Relaxed structures: SrWO4

In SrWO4, one W atom in 4 was replaced by Al or Ge. All runs used one cell of 24 atoms, in which the atoms and the lattice relaxed.

Al substituting for W in SrWO4 (C2/c), 1 in 4, spin-polarized, relaxed in r2SCAN (VASP):
24
Lattice="-2.7134 -2.7116 5.9997 2.7134 2.7116 5.9997 -5.4325 5.429 0" pbc="T T T"
O -3.997 4.67 1.997
O -1.382 0.758 2.12
Sr -0.001 2.713 3.044
W -2.718 5.428 3.004
O -1.948 -1.319 3.876
O -3.482 1.322 3.876
O -1.958 4.146 4.006
O -3.477 6.709 4.006
O -0.791 1.307 5.044
O -4.708 4.151 4.983
Sr -2.684 -2.667 5.996
W 0.012 0.024 5.998
Sr -2.746 2.67 5.996
W -0.015 5.402 5.998
O -1.324 4.633 6.944
O -4.111 6.222 6.944
O -1.257 -0.718 7.032
O -4.172 0.721 7.032
O -4.151 3.473 7.997
O -1.334 1.956 8.119
Al -0.001 2.713 8.996
Sr -2.718 5.428 8.956
O -1.925 1.408 11.043
O -3.441 3.992 10.983

Al substituting for W in SrWO4 (C2/c), 1 in 4, spin-polarized, relaxed in PBEsol (VASP) (doubtful: it relaxed to a cell whose proportions differ from the given one's by over 8%):
24
Lattice="-2.7025 -2.6969 5.9409 2.7025 2.6969 5.9409 -5.4077 5.3965 0" pbc="T T T"
O -3.978 4.627 1.964
O -1.396 0.784 2.065
Sr -0.001 2.698 3.001
W -2.705 5.396 2.973
O -1.911 -1.293 3.872
O -3.495 1.295 3.872
O -1.934 4.119 3.977
O -3.475 6.673 3.977
O -4.665 4.131 4.923
O -0.79 1.31 4.988
Sr -2.679 -2.649 5.937
W 0.014 0.026 5.943
Sr -2.728 2.65 5.937
W -0.016 5.369 5.943
O -1.326 4.599 6.889
O -4.083 6.192 6.889
O -1.251 -0.736 6.973
O -4.155 0.737 6.973
O -4.133 3.468 7.905
O -1.308 1.914 8.006
Al -0.001 2.698 8.904
Sr -2.705 5.396 8.882
O -1.914 1.389 10.929
O -3.447 3.964 10.863

Ge substituting for W in SrWO4 (C2/c), 1 in 4, spin-polarized, relaxed in r2SCAN (VASP):
24
Lattice="-2.7049 -2.718 5.9583 2.7049 2.718 5.9583 -5.4277 5.4539 0" pbc="T T T"
O -3.999 4.698 1.967
O -1.421 0.72 2.113
Sr -0.004 2.722 3.006
Ge -2.709 0.004 3.165
O -1.792 -1.206 3.992
O -3.627 1.215 3.992
O -1.934 4.164 3.955
O -3.503 6.734 3.955
O -4.611 4.162 4.935
O -0.789 1.347 4.979
W -0.017 -0.005 5.88
Sr -2.728 2.716 5.92
O -1.251 4.679 6.888
O -4.185 6.22 6.888
O -1.275 -0.716 6.95
O -4.144 0.725 6.95
O -4.143 3.483 7.925
O -1.293 2.007 8.072
W -5.423 2.731 8.932
Sr -2.718 5.449 8.901
O -1.925 1.38 10.937
O -3.53 4.019 10.894
W -2.697 2.732 11.838
Sr -5.413 5.465 11.879

Ge substituting for W in SrWO4 (C2/c), 1 in 4, spin-polarized, relaxed in PBEsol (VASP):
24
Lattice="-2.5958 -2.7333 5.8377 2.5958 2.7333 5.8377 -5.3374 5.6125 0" pbc="T T T"
O -3.925 4.803 1.959
O -1.4 0.798 2.057
W -2.705 5.576 3.014
Ge -2.632 0.036 3.089
O -1.839 4.274 3.926
O -3.572 6.878 3.926
O -1.612 -1.08 4.011
O -3.653 1.152 4.011
O -4.45 4.318 4.767
O -0.875 1.405 4.868
W -0.099 -0.037 5.647
Sr -2.628 2.862 5.874
Sr -2.783 8.29 5.874
O -1.194 4.835 6.742
O -4.217 6.317 6.742
O -1.281 -0.806 6.751
O -3.983 0.879 6.751
O -4.081 3.616 7.796
O -1.268 2.009 7.894
Sr -2.632 0.036 8.74
Sr -2.705 5.576 8.708
O -3.556 4.101 10.605
O -1.794 1.401 10.705
W -2.569 2.844 11.485
